Relaxed structures from a DFT study of Cr on Zn's site in ZnSe (F-43m)

They can include metastable forms and reference structures, such as a clean host or a free molecule. Learned potentials proposed many of the starting structures, and made any amorphous part.

A periodic cell (CrSe27Zn26, charge +4), relaxed in r2SCAN:
54
Lattice="-8.4998 0 8.4998 0 8.4998 8.4998 -8.4998 8.4998 0" pbc="T T T"
Zn -2.949 2.953 0.126
Zn -5.603 5.612 0.098
Zn -5.657 2.847 2.843
Zn -2.907 0.091 2.908
Zn -0.12 2.943 2.939
Zn -8.403 5.611 2.897
Zn -2.85 5.663 2.853
Zn -5.577 8.403 2.922
Se -4.247 4.231 4.254
Se -7.09 7.09 4.272
Se -9.899 9.885 4.27
Zn -5.587 0.093 5.589
Zn -8.377 2.948 5.556
Zn -0.098 5.61 5.602
Zn -5.649 5.663 5.647
Zn -2.946 8.39 5.555
Zn -2.839 2.845 5.66
Zn -11.313 5.693 5.685
Zn -8.494 8.497 5.714
Zn -5.699 11.326 5.694
Se -7.096 4.269 7.099
Se -9.918 7.079 7.083
Se -4.271 7.091 7.094
Se -12.728 9.886 7.1
Se -7.084 9.909 7.086
Se -9.901 12.72 7.1
Zn -5.563 2.94 8.38
Zn -2.897 5.612 8.404
Zn -8.498 5.721 8.498
Zn -11.286 8.499 8.505
Zn -5.715 8.5 8.496
Zn -8.499 11.293 8.502
Cr -8.495 16.978 8.503
Se -15.712 9.797 9.783
Se -9.818 15.67 9.817
Se -9.9 4.27 9.901
Se -12.725 7.089 9.911
Se -7.081 7.08 9.919
Se -9.915 9.91 9.917
Se -4.267 9.888 9.903
Se -7.093 12.718 9.908
Se -12.742 12.752 9.931
Zn -5.684 5.691 11.313
Zn -8.503 8.501 11.285
Zn -11.305 11.327 11.302
Se -9.905 7.093 12.729
Se -7.096 9.889 12.734
Se -12.752 9.961 12.746
Se -9.936 12.752 12.743
Se -12.747 15.564 12.75
Se -15.564 12.755 12.757
Se -12.757 12.754 15.562
Se -9.77 9.779 15.731
Se -15.676 15.669 15.685

A periodic cell (CrSe27Zn26, charge +4, net moment 2 μB), relaxed in r2SCAN:
54
Lattice="-8.4998 0 8.4998 0 8.4998 8.4998 -8.4998 8.4998 0" pbc="T T T"
Zn -2.864 2.875 0.065
Zn -5.62 5.635 0.051
Zn -5.66 2.856 2.841
Zn -2.878 0.053 2.877
Zn -0.064 2.876 2.868
Zn -8.45 5.635 2.877
Zn -5.641 8.48 2.856
Se -4.249 4.256 4.251
Se -7.089 7.084 4.256
Se -9.919 9.906 4.261
Zn -5.622 0.053 5.622
Zn -8.437 2.874 5.635
Zn -0.054 5.632 5.621
Zn -2.856 8.476 5.645
Zn -2.839 2.852 5.659
Zn -11.325 5.682 5.672
Zn -5.664 5.684 5.661
Zn -8.508 8.526 5.677
Zn -5.676 11.343 5.676
Se -7.085 4.264 7.085
Se -9.918 7.068 7.082
Se -4.259 7.084 7.089
Se -12.735 9.907 7.079
Se -7.088 9.897 7.089
Se -9.913 12.731 7.085
Zn -5.633 2.876 8.433
Zn -2.881 5.632 8.445
Zn -8.499 5.704 8.5
Zn -11.32 8.526 8.49
Zn -5.68 8.525 8.509
Zn -8.499 11.349 8.5
Cr -8.494 16.958 8.509
Se -9.913 4.265 9.916
Se -12.74 7.082 9.912
Se -7.08 7.069 9.92
Se -15.633 9.883 9.863
Se -9.91 9.897 9.912
Se -4.263 9.909 9.922
Se -12.752 12.726 9.923
Se -7.084 12.732 9.916
Se -9.895 15.6 9.888
Zn -11.337 5.684 11.338
Zn -5.675 5.68 11.326
Zn -8.491 8.525 11.322
Zn -11.323 11.342 11.323
Se -9.909 7.085 12.743
Se -7.078 9.907 12.739
Se -15.574 12.727 12.748
Se -12.748 9.912 12.752
Se -9.924 12.724 12.754
Se -12.749 15.556 12.75
Se -9.857 9.871 15.645
Se -12.745 12.724 15.576
Se -15.609 15.602 15.609

A periodic cell (CrSe27Zn26, charge +2, net moment 2 μB), relaxed in r2SCAN:
54
Lattice="-8.4998 0 8.4998 0 8.4998 8.4998 -8.4998 8.4998 0" pbc="T T T"
Zn -2.867 2.877 0.069
Zn -5.617 5.631 0.052
Zn -5.666 2.856 2.836
Zn -2.845 5.674 2.844
Zn -2.885 0.077 2.884
Zn -0.066 2.88 2.867
Zn -8.449 5.629 2.883
Zn -5.632 8.458 2.867
Se -4.249 4.247 4.25
Se -7.087 7.089 4.259
Se -9.909 9.912 4.266
Zn -5.615 0.078 5.614
Zn -8.434 2.876 5.635
Zn -0.053 5.632 5.617
Zn -2.867 8.454 5.634
Zn -2.835 2.855 5.663
Zn -11.317 5.679 5.682
Zn -5.658 5.674 5.653
Zn -8.499 8.503 5.691
Zn -5.677 11.323 5.679
Se -7.085 4.269 7.085
Se -9.915 7.082 7.085
Se -4.263 7.088 7.087
Se -12.731 9.912 7.088
Se -7.084 9.914 7.085
Se -9.907 12.743 7.092
Zn -5.632 2.879 8.429
Zn -2.883 5.632 8.443
Zn -8.5 5.699 8.499
Zn -11.308 8.504 8.501
Zn -5.692 8.504 8.499
Zn -8.499 11.317 8.5
Cr -8.495 16.941 8.507
Se -9.913 4.269 9.916
Se -12.738 7.088 9.913
Se -7.083 7.082 9.917
Se -15.637 9.874 9.857
Se -9.914 9.914 9.916
Se -4.267 9.912 9.913
Se -12.755 12.737 9.928
Se -7.09 12.745 9.909
Se -9.912 15.606 9.908
Zn -5.681 5.68 11.317
Zn -8.501 8.505 11.308
Zn -11.321 11.323 11.322
Se -9.911 7.088 12.74
Se -7.088 9.912 12.735
Se -15.569 12.738 12.744
Se -12.747 9.929 12.752
Se -9.928 12.735 12.759
Se -12.748 15.564 12.751
Se -9.854 9.863 15.65
Se -12.74 12.736 15.572
Se -15.588 15.608 15.591

A periodic cell (CrSe27Zn26, charge -2), relaxed in r2SCAN:
54
Lattice="-8.4998 0 8.4998 0 8.4998 8.4998 -8.4998 8.4998 0" pbc="T T T"
Se -9.919 9.905 4.244
Se -4.247 4.238 4.252
Se -7.079 7.065 4.25
Zn -2.854 8.492 5.644
Zn -5.676 5.662 5.678
Zn -8.493 8.501 5.651
Zn -11.331 11.325 5.672
Se -7.082 4.214 7.09
Se -9.913 7.078 7.088
Se -4.245 7.061 7.09
Se -12.761 9.902 7.08
Se -7.082 9.913 7.085
Se -9.919 12.748 7.079
Cr -8.534 0.173 8.476
Zn -8.501 5.648 8.498
Zn -11.35 8.503 8.506
Zn -5.65 8.505 8.496
Zn -8.496 11.358 8.502
Zn -14.165 11.303 8.55
Zn -11.279 14.211 8.55
Se -9.778 15.668 9.795
Se -9.909 4.216 9.918
Se -12.752 7.065 9.917
Se -7.085 7.077 9.913
Se -15.578 9.855 9.924
Se -9.915 9.914 9.916
Se -4.234 9.899 9.926
Se -7.072 12.746 9.926
Se -12.742 12.76 9.918
Zn -11.323 5.664 11.322
Zn -8.505 8.505 11.347
Zn -16.951 11.304 11.337
Zn -11.341 11.344 11.343
Zn -5.668 11.321 11.332
Zn -14.154 14.169 11.344
Zn -8.539 14.205 11.291
Zn -11.261 16.917 11.273
Zn -14.149 8.51 11.352
Se -9.927 12.763 12.74
Se -12.749 15.603 12.748
Se -9.908 7.061 12.754
Se -12.745 9.93 12.756
Se -7.075 9.897 12.762
Se -15.578 12.759 12.758
Zn -8.533 11.325 14.144
Zn -14.155 11.345 14.16
Zn -16.947 14.212 14.22
Zn -11.345 14.17 14.154
Zn -14.231 16.914 14.233
Se -9.955 9.904 15.535
Se -12.755 12.763 15.578
Se -15.71 15.675 15.724
Zn -11.346 11.322 16.963
Zn -14.21 14.207 16.955

A periodic cell (CrSe27Zn26, charge -2, net moment 4 μB), relaxed in r2SCAN:
54
Lattice="-8.4998 0 8.4998 0 8.4998 8.4998 -8.4998 8.4998 0" pbc="T T T"
Se -7.078 7.077 4.245
Se -9.915 9.914 4.246
Se -4.249 4.241 4.25
Zn -11.334 5.669 5.665
Zn -5.669 5.672 5.668
Zn -8.496 8.502 5.658
Zn -11.331 11.332 5.668
Se -7.079 4.24 7.081
Se -9.915 7.082 7.086
Se -4.244 7.075 7.08
Se -12.754 9.914 7.083
Se -7.08 9.914 7.082
Se -9.916 12.748 7.083
Cr -8.505 0.029 8.505
Zn -8.5 5.66 8.499
Zn -11.343 8.502 8.504
Zn -5.657 8.502 8.496
Zn -14.169 11.336 8.523
Zn -8.499 11.341 8.501
Zn -11.329 14.173 8.518
Se -9.919 4.241 9.92
Se -12.754 7.075 9.921
Se -7.085 7.082 9.916
Se -9.918 9.914 9.918
Se -4.243 9.913 9.918
Se -7.08 12.75 9.918
Se -12.747 12.751 9.919
Se -15.528 9.963 9.97
Se -9.956 15.534 9.959
Zn -11.331 5.671 11.331
Zn -5.666 5.67 11.333
Zn -14.164 8.526 11.334
Zn -8.504 8.503 11.343
Zn -16.976 11.336 11.329
Zn -11.338 11.343 11.34
Zn -5.669 11.331 11.33
Zn -8.517 14.172 11.331
Zn -11.325 16.982 11.326
Se -9.918 7.075 12.755
Se -12.748 9.922 12.752
Se -7.081 9.913 12.755
Se -15.58 12.751 12.751
Se -9.918 12.751 12.751
Se -12.749 15.581 12.75
Zn -11.333 8.526 14.165
Zn -14.159 11.344 14.161
Zn -8.523 11.335 14.169
Zn -16.98 14.174 14.17
Zn -14.175 16.981 14.174
Se -9.967 9.962 15.529
Se -15.545 15.539 15.546
Se -12.748 12.751 15.582
Zn -11.328 11.334 16.974
Zn -14.17 14.173 16.979

A periodic cell (CrSe27Zn26, charge -1, net moment 5 μB), relaxed in r2SCAN:
54
Lattice="-8.4998 0 8.4998 0 8.4998 8.4998 -8.4998 8.4998 0" pbc="T T T"
Cr -0.005 0.005 0.006
Se -7.08 7.079 4.245
Se -9.92 9.915 4.246
Se -4.25 4.246 4.25
Zn -5.67 5.677 5.67
Zn -8.5 8.505 5.655
Zn -11.33 11.336 5.67
Se -7.078 4.243 7.082
Se -9.918 7.08 7.083
Se -4.243 7.078 7.082
Se -12.754 9.915 7.079
Se -7.079 9.913 7.081
Se -9.915 12.75 7.084
Zn -8.5 5.662 8.499
Zn -11.346 8.506 8.499
Zn -5.654 8.505 8.5
Zn -14.17 11.334 8.526
Zn -8.499 11.345 8.5
Zn -11.329 14.173 8.523
Se -9.918 4.243 9.92
Se -12.754 7.077 9.919
Se -7.081 7.08 9.918
Se -9.919 9.914 9.92
Se -4.243 9.915 9.923
Se -12.75 12.748 9.919
Se -7.081 12.751 9.917
Se -15.537 9.961 9.962
Se -9.961 15.53 9.965
Zn -11.33 5.677 11.329
Zn -14.17 8.533 11.328
Zn -8.5 8.506 11.344
Zn -16.974 11.334 11.328
Zn -11.341 11.345 11.341
Zn -5.671 11.335 11.328
Zn -14.161 14.167 11.338
Zn -8.522 14.172 11.331
Zn -11.327 16.978 11.328
Se -15.58 12.748 12.749
Se -9.916 7.078 12.755
Se -12.748 9.916 12.751
Se -7.076 9.914 12.755
Se -9.918 12.746 12.753
Se -12.749 15.58 12.751
Zn -11.327 8.532 14.171
Zn -14.157 11.345 14.158
Zn -8.524 11.334 14.17
Zn -16.975 14.174 14.17
Zn -11.338 14.166 14.161
Zn -14.173 16.977 14.172
Se -9.958 9.961 15.538
Se -15.539 15.535 15.54
Se -12.746 12.747 15.582
Zn -11.327 11.333 16.972
Zn -14.171 14.174 16.974

A periodic cell (CrSe27Zn26, charge +1, net moment 3 μB), relaxed in r2SCAN:
54
Lattice="-8.4998 0 8.4998 0 8.4998 8.4998 -8.4998 8.4998 0" pbc="T T T"
Zn -5.648 5.667 0.033
Zn -5.667 2.851 2.832
Zn -2.826 5.64 2.828
Zn -2.852 0.054 2.854
Zn -0.017 2.845 2.861
Zn -8.466 5.666 2.856
Zn -5.603 8.448 2.897
Se -4.247 4.24 4.252
Se -7.074 7.072 4.277
Se -9.909 9.912 4.27
Zn -5.648 0.054 5.646
Zn -0.032 5.67 5.648
Zn -2.895 8.454 5.604
Zn -2.832 2.851 5.67
Zn -5.671 5.64 5.675
Zn -11.328 5.68 5.673
Zn -8.495 8.5 5.686
Zn -5.674 11.338 5.675
Se -7.096 4.221 7.096
Se -9.914 7.076 7.088
Se -4.27 7.073 7.079
Se -12.733 9.911 7.09
Se -7.082 9.919 7.086
Se -9.908 12.751 7.089
Cr -8.507 0.082 8.501
Zn -5.641 2.845 8.482
Zn -8.499 5.673 8.5
Zn -2.848 5.669 8.466
Zn -11.317 8.501 8.505
Zn -5.682 8.502 8.496
Zn -8.498 11.335 8.501
Zn -2.861 11.346 8.511
Se -9.903 4.222 9.904
Se -12.724 7.071 9.924
Se -7.084 7.077 9.914
Se -9.915 9.919 9.916
Se -4.263 9.913 9.912
Se -12.744 12.755 9.921
Se -7.086 12.752 9.914
Se -9.891 15.606 9.902
Se -15.525 9.862 9.974
Zn -5.673 5.68 11.326
Zn -8.504 8.502 11.315
Zn -11.326 11.337 11.323
Se -9.92 7.073 12.728
Se -12.75 9.937 12.749
Se -7.088 9.912 12.734
Se -9.925 12.757 12.743
Se -12.748 15.586 12.749
Se -15.577 12.755 12.755
Zn -8.487 11.349 14.132
Se -9.974 9.878 15.519
Se -12.755 12.757 15.578
Se -15.601 15.611 15.609

A periodic cell (CrSe64Zn63, charge +2, net moment 2 μB), relaxed in r2SCAN:
128
Lattice="-11.333 0 11.333 0 11.333 11.333 -11.333 11.333 0" pbc="T T T"
Zn -5.665 5.668 0.015
Zn -8.458 8.464 0.045
Zn -2.871 2.874 0.055
Zn -5.682 2.854 2.846
Zn -8.49 5.662 2.844
Zn -2.847 5.686 2.846
Zn -5.655 8.492 2.846
Zn -2.882 0.061 2.881
Zn -0.054 2.875 2.87
Zn -11.288 8.463 2.874
Zn -8.465 11.288 2.867
Se -7.083 7.084 4.25
Se -4.251 4.252 4.25
Se -9.921 9.921 4.26
Se -12.746 12.747 4.264
Zn -5.667 0.021 5.666
Zn -8.487 2.854 5.651
Zn -2.846 2.853 5.68
Zn -11.319 5.667 5.668
Zn -5.667 5.673 5.666
Zn -0.015 5.668 5.664
Zn -14.161 8.505 5.682
Zn -8.488 8.492 5.677
Zn -2.846 8.492 5.654
Zn -11.332 11.335 5.701
Zn -5.667 11.324 5.666
Zn -8.504 14.162 5.677
Se -7.082 4.253 7.082
Se -9.919 7.088 7.086
Se -4.25 7.084 7.083
Se -12.751 9.915 7.089
Se -7.088 9.919 7.086
Se -15.579 12.749 7.085
Se -9.915 12.752 7.09
Se -12.748 15.582 7.087
Zn -8.451 0.061 8.451
Zn -11.28 2.873 8.464
Zn -5.651 2.854 8.485
Zn -14.161 5.679 8.505
Zn -8.487 5.686 8.485
Zn -2.844 5.662 8.488
Zn -16.983 8.505 8.504
Zn -11.329 8.509 8.505
Zn -5.68 8.492 8.486
Zn -0.046 8.464 8.457
Zn -14.16 11.34 8.505
Zn -8.506 11.332 8.505
Zn -2.868 11.286 8.466
Zn -11.338 14.164 8.505
Zn -5.678 14.162 8.504
Zn -8.504 16.986 8.503
Se -9.92 4.265 9.919
Se -12.752 7.09 9.914
Se -7.087 7.087 9.918
Se -15.576 9.915 9.914
Se -9.918 9.918 9.917
Se -4.263 9.921 9.92
Se -18.399 12.747 9.919
Se -12.748 12.749 9.917
Se -7.09 12.752 9.914
Se -15.578 15.582 9.917
Se -9.915 15.577 9.915
Se -12.744 18.409 9.922
Zn -8.463 2.874 11.276
Zn -11.333 5.707 11.332
Zn -5.669 5.668 11.316
Zn -14.16 8.509 11.337
Zn -8.506 8.509 11.328
Zn -2.876 8.463 11.285
Zn -16.964 11.335 11.334
Zn -11.333 11.336 11.333
Zn -5.704 11.335 11.332
Zn -14.16 14.164 11.328
Zn -8.506 14.164 11.337
Zn -11.333 16.97 11.333
Cr -11.333 22.641 11.336
Se -12.746 4.264 12.746
Se -15.58 7.088 12.747
Se -18.404 9.921 12.745
Se -12.748 9.918 12.748
Se -21.298 12.71 12.697
Se -9.918 12.749 12.749
Se -4.267 12.747 12.746
Se -7.089 15.582 12.748
Se -9.922 18.41 12.744
Se -12.731 21.287 12.726
Se -9.914 7.09 12.752
Se -7.09 9.915 12.752
Se -15.576 12.752 12.752
Se -18.423 15.575 12.753
Se -12.751 15.577 12.751
Se -15.581 18.417 12.756
Zn -8.505 5.68 14.159
Zn -11.338 8.509 14.16
Zn -5.683 8.505 14.161
Zn -14.161 11.332 14.16
Zn -8.506 11.341 14.16
Zn -16.988 14.162 14.161
Zn -11.329 14.164 14.16
Zn -14.163 16.986 14.162
Se -12.747 7.087 15.58
Se -15.579 9.919 15.579
Se -9.915 9.915 15.576
Se -7.086 12.749 15.58
Se -18.423 12.753 15.575
Se -12.752 12.752 15.576
Se -21.244 15.575 15.576
Se -15.584 15.58 15.584
Se -9.918 15.582 15.578
Se -18.417 18.412 15.582
Se -12.757 18.417 15.58
Se -15.581 21.242 15.581
Zn -8.505 8.506 16.983
Zn -11.334 11.335 16.963
Zn -14.162 14.162 16.989
Zn -17 17 16.999
Se -12.745 9.921 18.404
Se -9.92 12.747 18.401
Se -15.575 12.753 18.424
Se -18.415 15.58 18.415
Se -12.753 15.574 18.424
Se -21.242 18.418 18.419
Se -15.582 18.412 18.417
Se -18.417 21.242 18.418
Se -15.576 15.575 21.246
Se -18.418 18.418 21.242
Se -12.698 12.705 21.303
Se -21.272 21.289 21.272

A periodic cell (CrSe64Zn63, net moment 4 μB), relaxed in r2SCAN:
128
Lattice="-11.333 0 11.333 0 11.333 11.333 -11.333 11.333 0" pbc="T T T"
Cr -0.001 0.003 0.006
Zn -5.669 5.671 0.004
Zn -8.49 8.478 0.011
Zn -5.657 2.825 2.831
Zn -8.493 5.653 2.838
Zn -5.672 8.504 2.834
Zn -14.142 11.327 2.815
Zn -11.313 8.469 2.857
Se -4.247 4.246 4.248
Se -9.91 9.915 4.248
Se -12.74 12.75 4.239
Se -7.083 7.076 4.25
Zn -8.5 2.826 5.672
Zn -2.834 2.826 5.661
Zn -11.326 5.67 5.665
Zn -5.667 5.663 5.666
Zn -0.008 5.671 5.669
Zn -14.162 8.503 5.666
Zn -8.496 8.503 5.666
Zn -2.838 8.503 5.666
Zn -11.33 11.335 5.662
Zn -5.666 11.334 5.667
Se -7.086 4.246 7.085
Se -9.914 7.084 7.081
Se -4.25 7.077 7.083
Se -12.747 9.917 7.082
Se -7.081 9.915 7.084
Se -15.585 12.744 7.084
Se -9.913 12.749 7.08
Se -12.752 15.573 7.078
Zn -5.678 2.825 8.502
Zn -11.34 2.871 8.486
Zn -14.169 5.676 8.496
Zn -8.498 5.674 8.499
Zn -2.842 5.653 8.494
Zn -17.001 8.503 8.503
Zn -11.332 8.503 8.499
Zn -5.662 8.504 8.498
Zn -0.02 8.47 8.474
Zn -14.166 11.334 8.501
Zn -8.497 11.337 8.498
Zn -11.332 14.166 8.497
Zn -8.5 17 8.499
Se -9.916 4.259 9.916
Se -12.751 7.085 9.915
Se -7.079 7.085 9.915
Se -15.585 9.917 9.92
Se -9.915 9.917 9.915
Se -4.24 9.917 9.911
Se -18.435 12.747 9.926
Se -12.749 12.748 9.917
Se -7.077 12.748 9.915
Se -15.591 15.571 9.916
Se -9.914 15.577 9.915
Se -12.755 18.395 9.91
Zn -14.169 2.863 11.32
Zn -8.497 2.864 11.344
Zn -11.334 5.677 11.333
Zn -5.664 5.671 11.328
Zn -14.168 8.503 11.334
Zn -8.499 8.503 11.331
Zn -2.844 8.479 11.318
Zn -17.008 11.334 11.336
Zn -11.333 11.335 11.333
Zn -5.658 11.334 11.329
Zn -14.17 14.165 11.334
Zn -8.497 14.165 11.331
Zn -11.334 16.993 11.332
Se -7.08 9.917 12.746
Se -9.916 12.749 12.749
Se -4.23 12.747 12.74
Se -12.73 21.177 12.749
Se -12.75 4.258 12.75
Se -15.587 7.085 12.752
Se -9.914 7.085 12.752
Se -18.427 9.917 12.755
Se -12.751 9.917 12.751
Se -15.589 12.748 12.752
Se -21.219 12.803 12.798
Se -18.403 15.598 12.753
Se -12.751 15.577 12.751
Se -7.075 15.572 12.751
Se -15.586 18.409 12.751
Se -9.911 18.395 12.755
Zn -11.326 2.875 14.182
Zn -14.169 5.674 14.167
Zn -8.496 5.676 14.169
Zn -11.335 8.503 14.167
Zn -5.665 8.504 14.162
Zn -14.169 11.337 14.168
Zn -8.5 11.334 14.164
Zn -19.828 11.355 14.177
Zn -17.002 14.171 14.17
Zn -11.334 14.166 14.168
Zn -14.166 17 14.166
Se -12.752 7.084 15.585
Se -15.585 9.915 15.582
Se -9.918 9.917 15.583
Se -12.752 12.749 15.587
Se -7.081 12.745 15.582
Se -18.404 12.751 15.596
Se -21.243 15.604 15.601
Se -15.582 15.584 15.582
Se -9.914 15.573 15.588
Se -18.411 18.423 15.586
Se -12.751 18.404 15.592
Se -15.572 21.251 15.575
Zn -8.503 8.503 16.999
Zn -11.337 11.334 17.003
Zn -5.667 11.331 16.999
Zn -19.83 14.172 16.998
Zn -14.169 14.172 17.001
Zn -16.999 17.003 16.999
Se -12.756 9.915 18.418
Se -9.926 12.749 18.427
Se -15.593 12.752 18.405
Se -18.416 15.584 18.417
Se -12.754 15.602 18.401
Se -21.247 18.405 18.408
Se -15.586 18.422 18.414
Se -18.426 21.251 18.426
Zn -14.17 11.355 19.823
Zn -16.997 14.171 19.829
Zn -8.526 11.327 19.851
Se -12.778 12.8 21.204
Se -15.594 15.598 21.246
Se -18.412 18.409 21.249
Se -21.272 21.179 21.252

A periodic cell (CrSe64Zn63, charge -1, net moment 5 μB), relaxed in r2SCAN:
128
Lattice="-11.333 0 11.333 0 11.333 11.333 -11.333 11.333 0" pbc="T T T"
Cr -0.009 0.012 0.005
Se -4.249 4.249 4.25
Se -7.083 7.083 4.25
Se -9.915 9.913 4.243
Se -12.751 12.749 4.243
Zn -11.333 11.334 5.649
Zn -5.667 5.669 5.666
Zn -8.506 8.509 5.66
Zn -17 11.331 5.667
Zn -14.16 14.161 5.66
Se -7.083 4.249 7.084
Se -9.914 7.081 7.082
Se -4.249 7.082 7.083
Se -12.748 9.916 7.081
Se -7.081 9.914 7.082
Se -15.583 12.75 7.082
Se -9.917 12.746 7.081
Se -12.751 15.583 7.082
Zn -8.507 5.663 8.507
Zn -11.335 8.498 8.497
Zn -5.66 8.509 8.506
Zn -14.169 11.332 8.497
Zn -8.497 11.337 8.497
Zn -17.006 14.161 8.506
Zn -11.331 14.17 8.497
Zn -14.16 17.007 8.506
Se -9.914 4.241 9.915
Se -12.748 7.079 9.918
Se -7.081 7.081 9.915
Se -15.585 9.916 9.918
Se -9.916 9.915 9.917
Se -4.242 9.913 9.916
Se -18.422 12.749 9.914
Se -12.749 12.748 9.917
Se -7.08 12.746 9.919
Se -15.584 15.583 9.915
Se -9.917 15.583 9.918
Se -12.75 18.421 9.915
Zn -11.333 5.65 11.333
Zn -14.169 8.498 11.331
Zn -8.497 8.499 11.335
Zn -17.017 11.334 11.333
Zn -11.333 11.334 11.333
Zn -5.648 11.334 11.334
Zn -14.169 14.17 11.335
Zn -8.496 14.17 11.331
Zn -17 17 11.337
Zn -11.333 17.017 11.333
Zn -19.835 14.164 11.36
Zn -14.164 19.834 11.36
Se -9.917 7.079 12.748
Se -7.08 9.916 12.749
Se -15.585 12.746 12.748
Se -12.748 15.583 12.749
Se -12.751 4.241 12.752
Se -15.584 7.081 12.751
Se -18.423 9.912 12.75
Se -12.749 9.915 12.75
Se -9.916 12.748 12.75
Se -4.242 12.749 12.753
Se -21.201 12.795 12.797
Se -18.404 15.594 12.753
Se -7.081 15.582 12.752
Se -15.596 18.401 12.754
Se -9.914 18.421 12.751
Se -12.795 21.199 12.797
Zn -14.159 5.662 14.159
Zn -17.006 8.508 14.159
Zn -11.33 8.499 14.169
Zn -14.169 11.337 14.169
Zn -8.497 11.332 14.169
Zn -19.834 11.361 14.164
Zn -22.638 14.164 14.163
Zn -17.003 14.17 14.169
Zn -11.335 14.17 14.169
Zn -5.659 14.161 14.159
Zn -19.83 16.997 14.169
Zn -14.169 17.004 14.169
Zn -8.506 17.007 14.16
Zn -16.996 19.831 14.169
Zn -11.359 19.834 14.165
Zn -14.163 22.639 14.164
Se -12.75 7.081 15.584
Se -15.584 9.914 15.584
Se -9.917 9.916 15.585
Se -12.747 12.746 15.586
Se -7.081 12.749 15.584
Se -18.403 12.752 15.595
Se -21.245 15.594 15.595
Se -15.582 15.58 15.584
Se -9.914 15.582 15.584
Se -18.416 18.414 15.583
Se -12.753 18.401 15.597
Se -15.596 21.244 15.597
Zn -14.159 8.508 17.005
Zn -16.999 11.34 17
Zn -11.332 11.334 17.017
Zn -19.83 14.17 16.995
Zn -14.168 14.17 17.004
Zn -8.506 14.161 17.006
Zn -22.662 17.001 16.999
Zn -16.999 17 17
Zn -11.337 17 17
Zn -19.83 19.831 17.003
Zn -14.169 19.831 16.996
Se -12.749 9.912 18.423
Se -9.912 12.749 18.423
Se -15.594 12.752 18.405
Se -18.415 15.58 18.417
Se -12.752 15.594 18.405
Se -21.244 18.402 18.403
Se -15.582 18.413 18.416
Se -18.403 21.244 18.404
Zn -14.164 11.361 19.834
Zn -16.995 14.169 19.83
Zn -11.359 14.165 19.834
Zn -19.829 17.004 19.83
Zn -14.168 16.997 19.831
Zn -22.637 19.836 19.836
Zn -17.002 19.83 19.83
Zn -19.837 22.638 19.837
Se -12.797 12.796 21.2
Se -15.594 15.594 21.247
Se -18.402 18.401 21.245
Se -21.208 21.206 21.208
Zn -14.163 14.165 22.638
Zn -19.836 19.836 22.637
Zn -16.999 17 22.662

A periodic cell (CrSe64Zn63, charge +1, net moment 3 μB), relaxed in r2SCAN:
128
Lattice="-11.333 0 11.333 0 11.333 11.333 -11.333 11.333 0" pbc="T T T"
Zn -8.488 8.503 0.034
Zn -2.848 0.041 2.848
Zn -5.678 2.844 2.835
Zn -8.493 5.662 2.839
Zn -2.834 5.659 2.833
Zn -11.298 8.502 2.848
Zn -5.646 8.48 2.842
Zn -8.429 11.288 2.905
Zn -11.344 14.173 2.858
Se -4.249 4.24 4.25
Se -7.08 7.079 4.253
Se -9.905 9.908 4.275
Se -12.742 12.745 4.263
Zn -2.841 8.482 5.646
Zn -5.667 0.005 5.666
Zn -8.496 2.844 5.652
Zn -2.836 2.844 5.679
Zn -5.666 5.663 5.667
Zn -14.159 8.509 5.676
Zn -8.491 8.48 5.688
Zn -11.326 11.331 5.691
Zn -5.668 11.324 5.665
Zn -8.497 14.165 5.679
Se -7.083 4.24 7.084
Se -9.924 7.07 7.092
Se -4.251 7.08 7.082
Se -12.745 9.916 7.093
Se -7.083 9.914 7.085
Se -15.581 12.743 7.085
Se -9.913 12.75 7.09
Se -12.739 15.585 7.085
Zn -2.906 11.293 8.425
Zn -8.487 0.042 8.484
Zn -5.654 2.844 8.497
Zn -14.167 5.68 8.499
Zn -8.499 5.659 8.498
Zn -2.839 5.663 8.493
Zn -16.99 8.509 8.507
Zn -11.33 8.501 8.506
Zn -5.685 8.482 8.492
Zn -0.033 8.505 8.488
Zn -14.16 11.339 8.505
Zn -8.502 11.331 8.502
Zn -11.333 14.166 8.505
Zn -5.681 14.167 8.496
Zn -8.507 17.002 8.506
Se -9.924 4.227 9.92
Se -12.747 7.079 9.919
Se -7.091 7.07 9.924
Se -15.574 9.916 9.92
Se -9.918 9.917 9.917
Se -4.269 9.912 9.906
Se -18.403 12.744 9.923
Se -12.746 12.749 9.919
Se -7.089 12.75 9.914
Se -15.58 15.585 9.926
Se -9.918 15.582 9.919
Se -12.749 18.414 9.915
Cr -11.343 0.098 11.33
Zn -11.334 5.673 11.332
Zn -5.664 5.672 11.338
Zn -14.16 8.502 11.335
Zn -8.507 8.502 11.329
Zn -2.842 8.506 11.299
Zn -16.977 11.331 11.34
Zn -11.333 11.335 11.332
Zn -5.689 11.332 11.326
Zn -19.811 14.172 11.32
Zn -14.161 14.166 11.332
Zn -8.505 14.166 11.333
Zn -2.862 14.176 11.338
Zn -11.332 16.994 11.334
Se -12.744 4.226 12.742
Se -15.574 7.069 12.742
Se -9.92 7.079 12.746
Se -12.748 9.917 12.748
Se -7.092 9.917 12.745
Se -9.919 12.749 12.746
Se -4.261 12.745 12.742
Se -12.747 15.582 12.747
Se -7.084 15.585 12.74
Se -12.708 21.289 12.72
Se -18.393 9.908 12.761
Se -21.196 12.688 12.805
Se -15.576 12.749 12.752
Se -18.421 15.574 12.76
Se -15.567 18.436 12.751
Se -9.914 18.412 12.753
Zn -8.501 5.681 14.164
Zn -11.337 8.502 14.158
Zn -5.677 8.509 14.158
Zn -14.164 11.33 14.163
Zn -8.506 11.34 14.159
Zn -16.987 14.165 14.168
Zn -11.333 14.167 14.161
Zn -14.159 17.002 14.159
Se -12.742 7.07 15.574
Se -15.582 9.914 15.582
Se -9.92 9.916 15.573
Se -7.083 12.744 15.581
Se -18.399 12.761 15.6
Se -12.753 12.75 15.575
Se -21.237 15.575 15.579
Se -15.581 15.593 15.578
Se -9.925 15.585 15.581
Se -18.413 18.419 15.585
Se -12.752 18.435 15.568
Se -15.571 21.245 15.572
Zn -11.327 5.672 17.002
Zn -8.507 8.509 16.988
Zn -11.34 11.332 16.974
Zn -14.17 14.167 16.983
Zn -17 17.004 16.999
Zn -11.339 17.007 16.994
Se -12.759 9.91 18.394
Se -9.923 12.746 18.401
Se -15.604 12.762 18.394
Se -18.42 15.593 18.419
Se -12.763 15.58 18.413
Se -21.247 18.435 18.431
Se -15.586 18.421 18.413
Se -18.428 21.245 18.428
Zn -11.326 14.178 19.799
Se -12.81 12.705 21.185
Se -15.583 15.579 21.236
Se -18.431 18.435 21.248
Se -21.283 21.291 21.291
Zn -17.004 17.006 22.66
